Computed properties of VNi2Sn (P21/m)

This crystal was built from VNi2Ge (P21/m) by replacing Ge by Sn.

r2SCAN: meta-GGA DFT (VASP), gave the structure
PBEsol: plane-wave DFT (VASP), relaxed for itself
BEEF-vdW: plane-wave DFT (VASP), at the r2SCAN geometry

Computing times, on virtual CPUs of a shared Intel Xeon server
Method | k-points | One run
r2SCAN (VASP) | 7×9×7 | not given
r2SCAN (GPAW) | 7×9×7 | 8.7 min on 8 CPUs
PBEsol (VASP) | 7×9×7 | not given
BEEF-vdW (VASP) | 7×9×7 | not given
One run is the wall time to compute the 8-atom cell from scratch, at fixed geometry with those k-points, plus any analysis of its bands, orbitals and charges, which differs between methods.

The cell's proportions changed by 24% as it relaxed. The properties listed below are for a state with no moment on Ni. BEEF-vdW is a GGA with nonlocal correlation for dispersion forces, fitted with surface chemistry in mind. The density of states is a broadened average over interpolated bands, and can be 20% or more from the value at the Fermi level itself.

The crystal is monoclinic (P21/m). Its primitive cell in POSCAR format:
VNi2Sn
1.0
5.693 0 -0.3268
0 4.0978 0
-1.9212 0 4.7965
V Ni Sn
2 4 2
Direct
0.6041 0.75 0.8016
0.3959 0.25 0.1984
0.2233 0.75 0.333
0.7767 0.25 0.667
0.6576 0.75 0.3211
0.3424 0.25 0.6789
0.1078 0.75 0.7902
0.8922 0.25 0.2098

Property | r2SCAN | PBEsol | BEEF-vdW
Formation energy (eV/atom) | −0.123 | −0.188 | n/a
Volume per atom (Å³) | 13.67 | 13.45 | n/a
Density of states at E_F (states/eV per atom) | 0.62 | 0.75 | 0.73

It has no band gap in r2SCAN, and the states at the Fermi level are mainly V d and Ni d. The machine-learned potential SevenNet-l3i5 has no result, as it relaxes the crystal to another structure.